Computed properties of RbGaBiH (P3m1)

The starting structure is a calculated one from the Alexandria database (agm005180708). Relaxed with r2SCAN (GPAW) in place of r2SCAN (VASP), this cell has a mean distance from the Ga site to its first shell of neighbours of 1.66 Å in place of 1.63 Å, so its geometry is uncertain.

r2SCAN: meta-GGA DFT (VASP), gave the structure
HSE06: hybrid DFT (VASP), relaxed for itself
PBEsol: plane-wave DFT (VASP), relaxed for itself
MACE-MPA-0: machine-learned potential, relaxed for itself

Computing times, on virtual CPUs of a shared Intel Xeon server
Method | k-points | One run
r2SCAN (VASP) | 7×7×4 | not given
r2SCAN (GPAW) | 7×7×4 | 59 s on 2 CPUs
PBEsol (VASP) | 7×7×4 | not given
MS2 (GPAW) | 7×7×4 | 59 s on 2 CPUs
HSE06 (VASP) | 4×4×3 | not given
HSEsol (VASP) | 4×4×3 | not given
MACE-MPA-0 | n/a | under 1 s on 1 CPU
One run is the wall time to compute the 4-atom cell from scratch, at fixed geometry with those k-points, plus any analysis of its bands, orbitals and charges, which differs between methods. Semilocal runs correct the energies, forces and stresses of HSE06 (VASP) and HSEsol (VASP) for a coarse k-mesh, and a single run's time leaves them out.

Spin-orbit coupling is left out of the properties listed below, though the crystal holds Bi. The HSE06 k-mesh is coarse, which can put its gap about 0.1 eV off.

Trigonal, P3m1 (No. 156), with a = 4.513 Å, c = 6.312 Å
H 1b (1/3, 2/3, 0.137)
Ga 1b (1/3, 2/3, 0.396)
Rb 1a (0, 0, 0.999)
Bi 1c (2/3, 1/3, 0.550)

Rb has 3 H at 2.75 Å.

Property | r2SCAN | HSE06 | PBEsol | MACE-MPA-0
Band gap (eV) | 0.07 | 0.33 | 0.00 | n/a
Formation energy (eV/atom) | −0.345 | −0.304 | −0.258 | −0.276
Volume per atom (Å³) | 27.83 | 28.12 | 27.07 | 28.35
Bulk modulus (GPa) | 24 | n/a | 23 | 21
Harmonic-mean electron mass (m_e) | n/a | 0.024 | n/a | n/a
Harmonic-mean hole mass (m_e) | n/a | 0.05 | n/a | n/a
Shear modulus (GPa) | 15 | n/a | 14 | 9
Debye temperature from elasticity (K) | 182 | n/a | 172 | 142
Highest TO phonon at Γ (cm⁻¹) | n/a | n/a | 1527 | 1458

The r2SCAN gap is so narrow that the bands may be crossed or inverted.

At 0 K, PBEsol finds no imaginary vibration at the zone centre.